Relaxed structures: TiMo7

Biaxial strain was applied to TiMo7 in the (001) plane. Positive strain is tensile. The atoms and the rest of the lattice relaxed, so that the only stress is the imposed one.

TiMo7 (P4/mmm), relaxed in N12 (VASP):
{"group": "P4/mmm", "cell": {"a": 4.429, "c": 6.284}, "sites": [["Mo", "1b", 0, 0, 0.5], ["Mo", "1c", 0.5, 0.5, 0], ["Mo", "1d", 0.5, 0.5, 0.5], ["Mo", "4i", 0, 0.5, 0.2511], ["Ti", "1a", 0, 0, 0]]}

TiMo7 (P4/mmm), relaxed in r2SCAN+rVV10 (our DFT code):
{"group": "P4/mmm", "cell": {"a": 4.437, "c": 6.295}, "sites": [["Mo", "1b", 0, 0, 0.5], ["Mo", "1c", 0.5, 0.5, 0], ["Mo", "1d", 0.5, 0.5, 0.5], ["Mo", "4i", 0, 0.5, 0.2514], ["Ti", "1a", 0, 0, 0]]}

TiMo7 (P4/mmm), relaxed in HISS (our DFT code):
{"group": "P4/mmm", "cell": {"a": 4.422, "c": 6.258}, "sites": [["Mo", "1b", 0, 0, 0.5], ["Mo", "1c", 0.5, 0.5, 0], ["Mo", "1d", 0.5, 0.5, 0.5], ["Mo", "4i", 0, 0.5, 0.2524], ["Ti", "1a", 0, 0, 0]]}

TiMo7 (P4/mmm), -1% biaxial strain in the (001) plane, relaxed in r2SCAN (our DFT code):
{"group": "P4/mmm", "cell": {"a": 4.404, "c": 6.352}, "sites": [["Mo", "1b", 0, 0, 0.5], ["Mo", "1c", 0.5, 0.5, 0], ["Mo", "1d", 0.5, 0.5, 0.5], ["Mo", "4i", 0, 0.5, 0.2514], ["Ti", "1a", 0, 0, 0]]}

TiMo7 (P4/mmm), -1% biaxial strain in the (001) plane, relaxed in PBEsol (our DFT code):
{"group": "P4/mmm", "cell": {"a": 4.372, "c": 6.309}, "sites": [["Mo", "1b", 0, 0, 0.5], ["Mo", "1c", 0.5, 0.5, 0], ["Mo", "1d", 0.5, 0.5, 0.5], ["Mo", "4i", 0, 0.5, 0.2508], ["Ti", "1a", 0, 0, 0]]}

TiMo7 (P4/mmm), -1% biaxial strain in the (001) plane, relaxed in N12 (VASP):
{"group": "P4/mmm", "cell": {"a": 4.385, "c": 6.324}, "sites": [["Mo", "1b", 0, 0, 0.5], ["Mo", "1c", 0.5, 0.5, 0], ["Mo", "1d", 0.5, 0.5, 0.5], ["Mo", "4i", 0, 0.5, 0.2511], ["Ti", "1a", 0, 0, 0]]}

TiMo7 (P4/mmm), -1% biaxial strain in the (001) plane, relaxed in r2SCAN+rVV10 (our DFT code):
{"group": "P4/mmm", "cell": {"a": 4.393, "c": 6.338}, "sites": [["Mo", "1b", 0, 0, 0.5], ["Mo", "1c", 0.5, 0.5, 0], ["Mo", "1d", 0.5, 0.5, 0.5], ["Mo", "4i", 0, 0.5, 0.2513], ["Ti", "1a", 0, 0, 0]]}

TiMo7 (P4/mmm), -1% biaxial strain in the (001) plane, relaxed in HISS (our DFT code):
{"group": "P4/mmm", "cell": {"a": 4.378, "c": 6.297}, "sites": [["Mo", "1b", 0, 0, 0.5], ["Mo", "1c", 0.5, 0.5, 0], ["Mo", "1d", 0.5, 0.5, 0.5], ["Mo", "4i", 0, 0.5, 0.2524], ["Ti", "1a", 0, 0, 0]]}

TiMo7 (P4/mmm), -2% biaxial strain in the (001) plane, relaxed in r2SCAN (our DFT code):
{"group": "P4/mmm", "cell": {"a": 4.359, "c": 6.397}, "sites": [["Mo", "1b", 0, 0, 0.5], ["Mo", "1c", 0.5, 0.5, 0], ["Mo", "1d", 0.5, 0.5, 0.5], ["Mo", "4i", 0, 0.5, 0.2513], ["Ti", "1a", 0, 0, 0]]}

TiMo7 (P4/mmm), -2% biaxial strain in the (001) plane, relaxed in PBEsol (our DFT code):
{"group": "P4/mmm", "cell": {"a": 4.328, "c": 6.355}, "sites": [["Mo", "1b", 0, 0, 0.5], ["Mo", "1c", 0.5, 0.5, 0], ["Mo", "1d", 0.5, 0.5, 0.5], ["Mo", "4i", 0, 0.5, 0.2507], ["Ti", "1a", 0, 0, 0]]}

TiMo7 (P4/mmm), -2% biaxial strain in the (001) plane, relaxed in N12 (VASP):
{"group": "P4/mmm", "cell": {"a": 4.34, "c": 6.366}, "sites": [["Mo", "1b", 0, 0, 0.5], ["Mo", "1c", 0.5, 0.5, 0], ["Mo", "1d", 0.5, 0.5, 0.5], ["Mo", "4i", 0, 0.5, 0.251], ["Ti", "1a", 0, 0, 0]]}

TiMo7 (P4/mmm), -2% biaxial strain in the (001) plane, relaxed in r2SCAN+rVV10 (our DFT code):
{"group": "P4/mmm", "cell": {"a": 4.348, "c": 6.382}, "sites": [["Mo", "1b", 0, 0, 0.5], ["Mo", "1c", 0.5, 0.5, 0], ["Mo", "1d", 0.5, 0.5, 0.5], ["Mo", "4i", 0, 0.5, 0.2512], ["Ti", "1a", 0, 0, 0]]}

TiMo7 (P4/mmm), -2% biaxial strain in the (001) plane, relaxed in HISS (our DFT code):
{"group": "P4/mmm", "cell": {"a": 4.334, "c": 6.343}, "sites": [["Mo", "1b", 0, 0, 0.5], ["Mo", "1c", 0.5, 0.5, 0], ["Mo", "1d", 0.5, 0.5, 0.5], ["Mo", "4i", 0, 0.5, 0.2524], ["Ti", "1a", 0, 0, 0]]}

TiMo7 (P4/mmm), -3% biaxial strain in the (001) plane, relaxed in r2SCAN (our DFT code):
{"group": "P4/mmm", "cell": {"a": 4.315, "c": 6.446}, "sites": [["Mo", "1b", 0, 0, 0.5], ["Mo", "1c", 0.5, 0.5, 0], ["Mo", "1d", 0.5, 0.5, 0.5], ["Mo", "4i", 0, 0.5, 0.2512], ["Ti", "1a", 0, 0, 0]]}

TiMo7 (P4/mmm), -3% biaxial strain in the (001) plane, relaxed in PBEsol (our DFT code):
{"group": "P4/mmm", "cell": {"a": 4.284, "c": 6.405}, "sites": [["Mo", "1b", 0, 0, 0.5], ["Mo", "1c", 0.5, 0.5, 0], ["Mo", "1d", 0.5, 0.5, 0.5], ["Mo", "4i", 0, 0.5, 0.2505], ["Ti", "1a", 0, 0, 0]]}

TiMo7 (P4/mmm), -3% biaxial strain in the (001) plane, relaxed in N12 (VASP):
{"group": "P4/mmm", "cell": {"a": 4.296, "c": 6.413}, "sites": [["Mo", "1b", 0, 0, 0.5], ["Mo", "1c", 0.5, 0.5, 0], ["Mo", "1d", 0.5, 0.5, 0.5], ["Mo", "4i", 0, 0.5, 0.2508], ["Ti", "1a", 0, 0, 0]]}

TiMo7 (P4/mmm), -3% biaxial strain in the (001) plane, relaxed in r2SCAN+rVV10 (our DFT code):
{"group": "P4/mmm", "cell": {"a": 4.304, "c": 6.431}, "sites": [["Mo", "1b", 0, 0, 0.5], ["Mo", "1c", 0.5, 0.5, 0], ["Mo", "1d", 0.5, 0.5, 0.5], ["Mo", "4i", 0, 0.5, 0.2511], ["Ti", "1a", 0, 0, 0]]}

TiMo7 (P4/mmm), -3% biaxial strain in the (001) plane, relaxed in HSE06 (our DFT code):
{"group": "P4/mmm", "cell": {"a": 4.298, "c": 6.405}, "sites": [["Mo", "1b", 0, 0, 0.5], ["Mo", "1c", 0.5, 0.5, 0], ["Mo", "1d", 0.5, 0.5, 0.5], ["Mo", "4i", 0, 0.5, 0.2519], ["Ti", "1a", 0, 0, 0]]}

TiMo7 (P4/mmm), -3% biaxial strain in the (001) plane, relaxed in HISS (our DFT code):
{"group": "P4/mmm", "cell": {"a": 4.29, "c": 6.393}, "sites": [["Mo", "1b", 0, 0, 0.5], ["Mo", "1c", 0.5, 0.5, 0], ["Mo", "1d", 0.5, 0.5, 0.5], ["Mo", "4i", 0, 0.5, 0.2524], ["Ti", "1a", 0, 0, 0]]}

TiMo7 (P4/mmm), -3% biaxial strain in the (001) plane, other dimensions held, relaxed in r2SCAN (our DFT code):
{"group": "P4/mmm", "cell": {"a": 4.315, "c": 6.309}, "sites": [["Mo", "1b", 0, 0, 0.5], ["Mo", "1c", 0.5, 0.5, 0], ["Mo", "1d", 0.5, 0.5, 0.5], ["Mo", "4i", 0, 0.5, 0.2507], ["Ti", "1a", 0, 0, 0]]}

TiMo7 (P4/mmm), -3% biaxial strain in the (001) plane, other dimensions held, relaxed in PBEsol (our DFT code):
{"group": "P4/mmm", "cell": {"a": 4.284, "c": 6.265}, "sites": [["Mo", "1b", 0, 0, 0.5], ["Mo", "1c", 0.5, 0.5, 0], ["Mo", "1d", 0.5, 0.5, 0.5], ["Mo", "4i", 0, 0.5, 0.25], ["Ti", "1a", 0, 0, 0]]}

TiMo7 (P4/mmm), -3% biaxial strain in the (001) plane, other dimensions held, relaxed in N12 (VASP):
{"group": "P4/mmm", "cell": {"a": 4.296, "c": 6.284}, "sites": [["Mo", "1b", 0, 0, 0.5], ["Mo", "1c", 0.5, 0.5, 0], ["Mo", "1d", 0.5, 0.5, 0.5], ["Mo", "4i", 0, 0.5, 0.2503], ["Ti", "1a", 0, 0, 0]]}

TiMo7 (P4/mmm), -3% biaxial strain in the (001) plane, other dimensions held, relaxed in r2SCAN+rVV10 (our DFT code):
{"group": "P4/mmm", "cell": {"a": 4.304, "c": 6.295}, "sites": [["Mo", "1b", 0, 0, 0.5], ["Mo", "1c", 0.5, 0.5, 0], ["Mo", "1d", 0.5, 0.5, 0.5], ["Mo", "4i", 0, 0.5, 0.2506], ["Ti", "1a", 0, 0, 0]]}

TiMo7 (P4/mmm), -3% biaxial strain in the (001) plane, other dimensions held, relaxed in HISS (our DFT code):
{"group": "P4/mmm", "cell": {"a": 4.29, "c": 6.257}, "sites": [["Mo", "1b", 0, 0, 0.5], ["Mo", "1c", 0.5, 0.5, 0], ["Mo", "1d", 0.5, 0.5, 0.5], ["Mo", "4i", 0, 0.5, 0.2517], ["Ti", "1a", 0, 0, 0]]}
